Computed properties of RbAg2AuSe2 (C2/m)

RbAg2AuSe2 was derived from RbAg3Se2 (P-3m1) by replacing 33.3% of the Ag by Au in an ordered pattern.

We optimised the atoms and lattice with plane-wave HSE06 in our DFT code, keeping the symmetry. We then ran MS2 (GPAW) on the result. For comparison we relaxed it with r2SCAN (our DFT code).

Computing times, on virtual CPUs of a shared AMD EPYC server
Method | k-points | One run
HSE06 (our DFT code) | 5×5×4 | 73 s on 2 CPUs
r2SCAN (our DFT code) | 5×5×4 | 52 s on 1 CPU
MS2 (GPAW) | 5×5×4 | not given
DD-RSH-CAM (VASP) | 3×3×2 | not given
One run is the wall time to compute the 6-atom cell from scratch, at fixed geometry with those k-points, plus any analysis of its bands, orbitals and charges, which differs between methods. One run of DD-RSH-CAM (VASP) leaves out the run for its permittivity.

Band gap (eV): HSE06 gives 2.51, r2SCAN gives 1.78, MS2 gives 1.78
Formation energy (eV/atom): HSE06 gives −0.541, r2SCAN gives −0.518
Volume per atom (Å³): HSE06 gives 33.02, r2SCAN gives 30.71
Bulk modulus (GPa): HSE06 gives 10, r2SCAN gives 14
Harmonic-mean electron mass (m_e): r2SCAN gives 0.376
Harmonic-mean hole mass (m_e): r2SCAN gives 0.53

In HSE06 the gap is indirect. The hybrid DD-RSH-CAM in the program VASP disagrees on the band gap, giving 3.45 eV. SG4 in the program VASP disagrees on the formation energy, giving −0.355 eV/atom. The machine-learned potential PET-OMat-S+D3(BJ) has no result, as it relaxes the crystal to another structure.

At 0 K, PBEsol in our DFT code finds no imaginary vibration at the zone centre. Its HSE06 energy of mixing from RbAg3Se2 and RbAu3Se2 in the P-3m1 structure is −14 meV/atom.

The crystal is monoclinic (C2/m). Its primitive cell in fractional coordinates:
a, b, c = 5.949, 6.047, 6.328 Å; α, β, γ = 91.16°, 90°, 119.46°
Se 0.3373 0.6747 0.2168
Se 0.6627 0.3253 0.7832
Rb 0 0 0
Au 0.5 0 0.5
Ag 0 0.5 0.5
Ag 0.5 0.5 0.5